Tetragonal KGdIr2S6 from first principles

KGdIr2S6 was built from KGdRu2S6 (P4/mmm; itself made from SrRuO3 by substitution) by replacing Ru by Ir.

How was it computed?
VASP relaxed the cell in PBE, with PBE PAW potentials (S, K_sv, Gd, Ir), a 500 eV cutoff, Gaussian smearing of 0.1 eV. That geometry also served for r2SCAN (our DFT code). A copy was also relaxed with the machine-learned potential PET-OMat-S.

Computing times, on virtual CPUs of a shared Intel Xeon (Granite Rapids) server
Method | k-points | One run
PBE (VASP) | 7×7×4 | not given
r2SCAN (our DFT code) | 7×7×4 | 5.9 min on 1 CPU
PET-OMat-S | n/a | under 1 s on 1 CPU
One run is the wall time to compute the 10-atom cell from scratch, at fixed geometry with those k-points, plus any analysis of its bands, orbitals and charges, which differs between methods.

A machine-learned potential finds that this structure, once disturbed, distorts and gains at least 43 meV per atom. The formation energy's elemental references include the S8 molecule. PBE: Without U the 4f levels lie too near the Fermi level. r2SCAN: Without U the 4f levels lie too near the Fermi level. The spins were started parallel, and another order may lie lower.

Where are the atoms?
The crystal is tetragonal (P4/mmm). Its primitive cell in extended XYZ format, in Å:
10
Lattice="4.5951 0 0 0 4.5951 0 0 0 9.6951" pbc="T T T"
S 0 0 0
S 0 2.298 6.73
S 2.298 0 6.73
S 0 0 4.848
S 0 2.298 2.965
S 2.298 0 2.965
K 2.298 2.298 0
Ir 0 0 7.459
Ir 0 0 2.236
Gd 2.298 2.298 4.848

What does the calculation predict?
Property | PBE | PET-OMat-S | r2SCAN
Formation energy (eV/atom) | −0.587 | −0.635 | n/a
Spin moment per atom (μB) | 0.65 | n/a | 0.65
Volume per atom (Å³) | 20.47 | 20.37 | n/a
Bulk modulus (GPa) | n/a | 97 | n/a

It has no band gap in PBE, and the states at the Fermi level are mainly Ir d and S p. The hybrid HSE06 in our DFT code has no result, as its electronic state failed the program's own checks.

What is known of its stability?
At 0 K, PET-OMat-S finds it unstable, with imaginary vibration at the zone centre (down to 66i cm⁻¹).